Al3S4 (Cmmm)

Al3S4 was modelled from Sc3S4 (Cmmm) by replacing Sc by Al.

How was it computed?
VASP relaxed the cell in r2SCAN, with PBE PAW potentials (Al, S), a 450 eV cutoff, Gaussian smearing of 0.1 eV. A copy was also relaxed with PBEsol (VASP) and the machine-learned potential PET-MAD-S 1.6.

Computing times, on virtual CPUs of a shared Intel Xeon server
Method | k-points | One run
r2SCAN (VASP) | 6×6×10 | not given
PBEsol (VASP) | 6×6×10 | not given
SCAN (GPAW) | 6×6×10 | 5.4 min on 2 CPUs
HSE06 (VASP) | 6×6×8 | not given
PET-MAD-S 1.6 | n/a | under 1 s on 1 CPU
One run is the wall time to compute the 7-atom cell from scratch, at fixed geometry with those k-points, plus any analysis of its bands, orbitals and charges, which differs between methods. HSE06 (VASP) takes its exact exchange from every second k-point along each axis.

The formation energy's elemental references include the S8 molecule. The density of states is a broadened average over interpolated bands, and can be 20% or more from the value at the Fermi level itself.

Where are the atoms?
The crystal is orthorhombic (Cmmm). Its primitive cell in POSCAR format:
Al3S4
1.0
3.5728 -4.9018 0
3.5728 4.9018 0
0 0 3.503
S Al
4 3
Direct
0.2317 0.2317 0.5
0.7683 0.7683 0.5
0.7541 0.2459 0
0.2459 0.7541 0
0 0 0
0 0.5 0.5
0.5 0 0.5

What does the calculation predict?
Property | r2SCAN | PBEsol | PET-MAD-S 1.6
Formation energy (eV/atom) | −1.038 | −0.969 | −1.087
Volume per atom (Å³) | 17.53 | 17.33 | 17.41
Bulk modulus (GPa) | 80 | 77 | 74
Density of states at E_F (states/eV per atom) | 0.13 | 0.14 | n/a
Shear modulus (GPa) | 54 | 51 | 56
Debye temperature from elasticity (K) | 554 | 539 | 560
Highest phonon at Γ (cm⁻¹) | n/a | 437 | 458

It has no band gap in r2SCAN, and the states at the Fermi level are mainly Al s and S p. It has none in HSE06 either.

What is known of its stability?
At 0 K, PBEsol finds no imaginary vibration at the zone centre.